Relaxed structures: MnFeCo2Ni4

Biaxial strain was applied to MnFeCo2Ni4 in the (001) plane. Positive strain is tensile. Indices refer to the conventional cell of the ordered crystal (Pmm2). On the tetragonal axes of the simpler crystal in which Co and Ni aren't told apart, (001) is of the type {001}. The atoms and the rest of the lattice relaxed, so that the only stress is the imposed one.

MnFeCo2Ni4 (Pmm2), +0.75% biaxial strain in the (001) plane, spin-polarized, relaxed in PBEsol (VASP):
{"group": "Pmm2", "cell": {"a": 3.503, "b": 3.517, "c": 6.933}, "sites": [["Co", "1c", 0.5, 0, 0.7483], ["Co", "1d", 0.5, 0.5, 0.9984], ["Fe", "1a", 0, 0, 0.5032], ["Mn", "1a", 0, 0, 0.9991], ["Ni", "1b", 0, 0.5, 0.2524], ["Ni", "1b", 0, 0.5, 0.746], ["Ni", "1c", 0.5, 0, 0.2518], ["Ni", "1d", 0.5, 0.5, 0.5008]]}

MnFeCo2Ni4 (Pmm2), +1.5% biaxial strain in the (001) plane, spin-polarized, relaxed in PBEsol (VASP):
{"group": "Pmm2", "cell": {"a": 3.529, "b": 3.543, "c": 6.874}, "sites": [["Co", "1c", 0.5, 0, 0.7481], ["Co", "1d", 0.5, 0.5, 0.9981], ["Fe", "1a", 0, 0, 0.5035], ["Mn", "1a", 0, 0, 0.9992], ["Ni", "1b", 0, 0.5, 0.2523], ["Ni", "1b", 0, 0.5, 0.746], ["Ni", "1c", 0.5, 0, 0.252], ["Ni", "1d", 0.5, 0.5, 0.5008]]}

MnFeCo2Ni4 (Pmm2), +2.25% biaxial strain in the (001) plane, spin-polarized, relaxed in PBEsol (VASP):
{"group": "Pmm2", "cell": {"a": 3.555, "b": 3.57, "c": 6.815}, "sites": [["Co", "1c", 0.5, 0, 0.7479], ["Co", "1d", 0.5, 0.5, 0.9979], ["Fe", "1a", 0, 0, 0.5037], ["Mn", "1a", 0, 0, 0.9993], ["Ni", "1b", 0, 0.5, 0.2523], ["Ni", "1b", 0, 0.5, 0.746], ["Ni", "1c", 0.5, 0, 0.2523], ["Ni", "1d", 0.5, 0.5, 0.5007]]}

MnFeCo2Ni4 (Pmm2), +2.25% biaxial strain in the (001) plane, other dimensions held, spin-polarized, relaxed in PBEsol (VASP):
{"group": "Pmm2", "cell": {"a": 3.555, "b": 3.57, "c": 6.991}, "sites": [["Co", "1c", 0.5, 0, 0.7474], ["Co", "1d", 0.5, 0.5, 0.9978], ["Fe", "1a", 0, 0, 0.5034], ["Mn", "1a", 0, 0, 0.9999], ["Ni", "1b", 0, 0.5, 0.2527], ["Ni", "1b", 0, 0.5, 0.7456], ["Ni", "1c", 0.5, 0, 0.2525], ["Ni", "1d", 0.5, 0.5, 0.5007]]}
